Relaxed structures: YZnSn2

In YZnSn2, every Y atom was replaced by La, Tb or Lu. Each began in the structure of YZnSn2, and the atoms and the lattice relaxed within its symmetry.

YZnSn2 (P4/nmm), relaxed in PBEsol:
{"group": "P4/nmm", "origin": 2, "cell": {"a": 4.306, "c": 9.664}, "sites": [["Sn", "2b", 0.25, 0.75, 0.5], ["Sn", "2c", 0.25, 0.25, 0.1837], ["Y", "2c", 0.25, 0.25, 0.7527], ["Zn", "2a", 0.25, 0.75, 0]]}

YZnSn2 (P4/nmm), relaxed in HISS:
{"group": "P4/nmm", "origin": 2, "cell": {"a": 4.323, "c": 9.892}, "sites": [["Sn", "2b", 0.25, 0.75, 0.5], ["Sn", "2c", 0.25, 0.25, 0.1796], ["Y", "2c", 0.25, 0.25, 0.7481], ["Zn", "2a", 0.25, 0.75, 0]]}

LaZnSn2 (P4/nmm), relaxed in r2SCAN:
{"group": "P4/nmm", "origin": 2, "cell": {"a": 4.471, "c": 10.404}, "sites": [["La", "2c", 0.25, 0.25, 0.7541], ["Sn", "2b", 0.25, 0.75, 0.5], ["Sn", "2c", 0.25, 0.25, 0.1578], ["Zn", "2a", 0.25, 0.75, 0]]}

LaZnSn2 (P4/nmm), relaxed in HSE06:
{"group": "P4/nmm", "origin": 2, "cell": {"a": 4.476, "c": 10.302}, "sites": [["La", "2c", 0.25, 0.25, 0.7517], ["Sn", "2b", 0.25, 0.75, 0.5], ["Sn", "2c", 0.25, 0.25, 0.165], ["Zn", "2a", 0.25, 0.75, 0]]}

LaZnSn2 (P4/nmm), relaxed in HISS:
{"group": "P4/nmm", "origin": 2, "cell": {"a": 4.454, "c": 10.381}, "sites": [["La", "2c", 0.25, 0.25, 0.7511], ["Sn", "2b", 0.25, 0.75, 0.5], ["Sn", "2c", 0.25, 0.25, 0.1613], ["Zn", "2a", 0.25, 0.75, 0]]}

TbZnSn2 (P4/nmm), spin-polarized, relaxed in PBEsol:
{"group": "P4/nmm", "origin": 2, "cell": {"a": 4.33, "c": 9.532}, "sites": [["Sn", "2b", 0.25, 0.75, 0.5], ["Sn", "2c", 0.25, 0.25, 0.1861], ["Tb", "2c", 0.25, 0.25, 0.7562], ["Zn", "2a", 0.25, 0.75, 0]]}

TbZnSn2 (P4/nmm), spin-polarized, relaxed in r2SCAN:
{"group": "P4/nmm", "origin": 2, "cell": {"a": 4.348, "c": 9.855}, "sites": [["Sn", "2b", 0.25, 0.75, 0.5], ["Sn", "2c", 0.25, 0.25, 0.1768], ["Tb", "2c", 0.25, 0.25, 0.7524], ["Zn", "2a", 0.25, 0.75, 0]]}

LuZnSn2 (P4/nmm), relaxed in PBEsol:
{"group": "P4/nmm", "origin": 2, "cell": {"a": 4.261, "c": 9.507}, "sites": [["Lu", "2c", 0.25, 0.25, 0.752], ["Sn", "2b", 0.25, 0.75, 0.5], ["Sn", "2c", 0.25, 0.25, 0.1898], ["Zn", "2a", 0.25, 0.75, 0]]}

LaZnSn2 (P4/nmm), held on the lattice of YZnSn2, relaxed in PBEsol:
{"group": "P4/nmm", "origin": 2, "cell": {"a": 4.306, "c": 9.664}, "sites": [["La", "2c", 0.25, 0.25, 0.7562], ["Sn", "2b", 0.25, 0.75, 0.5], ["Sn", "2c", 0.25, 0.25, 0.175], ["Zn", "2a", 0.25, 0.75, 0]]}

LaZnSn2 (P4/nmm), held on the lattice of YZnSn2, relaxed in r2SCAN:
{"group": "P4/nmm", "origin": 2, "cell": {"a": 4.335, "c": 9.893}, "sites": [["La", "2c", 0.25, 0.25, 0.7547], ["Sn", "2b", 0.25, 0.75, 0.5], ["Sn", "2c", 0.25, 0.25, 0.1667], ["Zn", "2a", 0.25, 0.75, 0]]}
